Relaxed structures: CuRu2P2I2

A uniaxial stress strained CuRu2P2I2 along [111]. Positive strain is tensile. Indices refer to the conventional cell of the ordered crystal (F-43m). The atoms and the rest of the lattice relaxed, so that the only stress is the imposed one.

CuRu2P2I2 (F-43m), -1% uniaxial strain along [111], relaxed in PBE (Quantum ESPRESSO) (doubtful):
{"group": "R3m", "cell": {"a": 7.535, "c": 18.212}, "sites": [["Cu", "3a", 0, 0, 0.7504], ["Cu", "3a", 0, 0, 0.9984], ["I", "3a", 0, 0, 0.133], ["I", "9b", 0.1782, 0.3565, 0.9555], ["P", "3a", 0, 0, 0.6188], ["P", "9b", 0.0177, 0.5088, 0.1274], ["Ru", "3a", 0, 0, 0.4028], ["Ru", "9b", 0.2033, 0.4065, 0.1993]]}

CuRu2P2I2 (F-43m), -0.5% uniaxial strain along [111], relaxed in PBE (Quantum ESPRESSO) (doubtful):
{"group": "R3m", "cell": {"a": 7.525, "c": 18.304}, "sites": [["Cu", "3a", 0, 0, 0.7503], ["Cu", "3a", 0, 0, 0.9992], ["I", "3a", 0, 0, 0.1332], ["I", "9b", 0.1781, 0.3562, 0.9555], ["P", "3a", 0, 0, 0.6186], ["P", "9b", 0.0179, 0.5089, 0.1273], ["Ru", "3a", 0, 0, 0.4027], ["Ru", "9b", 0.2035, 0.407, 0.1992]]}

CuRu2P2I2 (F-43m), +0.5% uniaxial strain along [111], relaxed in PBE (Quantum ESPRESSO) (doubtful):
{"group": "R3m", "cell": {"a": 7.506, "c": 18.488}, "sites": [["Cu", "3a", 0, 0, 0.2501], ["Cu", "3a", 0, 0, 0.9993], ["I", "3a", 0, 0, 0.8663], ["I", "9b", 0.0225, 0.5112, 0.3778], ["P", "3a", 0, 0, 0.382], ["P", "9b", 0.1757, 0.3514, 0.2062], ["Ru", "3a", 0, 0, 0.5974], ["Ru", "9b", 0.0741, 0.537, 0.1343]]}

CuRu2P2I2 (F-43m), +1% uniaxial strain along [111], relaxed in PBE (Quantum ESPRESSO) (doubtful):
{"group": "R3m", "cell": {"a": 7.497, "c": 18.58}, "sites": [["Cu", "3a", 0, 0, 0.0014], ["Cu", "3a", 0, 0, 0.7497], ["I", "3a", 0, 0, 0.134], ["I", "9b", 0.1778, 0.3556, 0.9556], ["P", "3a", 0, 0, 0.6176], ["P", "9b", 0.018, 0.509, 0.1271], ["Ru", "3a", 0, 0, 0.4028], ["Ru", "9b", 0.2037, 0.4074, 0.1988]]}

CuRu2P2I2 (F-43m), +1% uniaxial strain along [111], other dimensions held, relaxed in PBE (Quantum ESPRESSO) (doubtful):
{"group": "R3m", "cell": {"a": 7.51, "c": 18.58}, "sites": [["Cu", "3a", 0, 0, 0.0012], ["Cu", "3a", 0, 0, 0.7497], ["I", "3a", 0, 0, 0.1339], ["I", "9b", 0.1778, 0.3557, 0.9556], ["P", "3a", 0, 0, 0.6175], ["P", "9b", 0.0183, 0.5091, 0.1272], ["Ru", "3a", 0, 0, 0.4029], ["Ru", "9b", 0.2038, 0.4077, 0.1988]]}
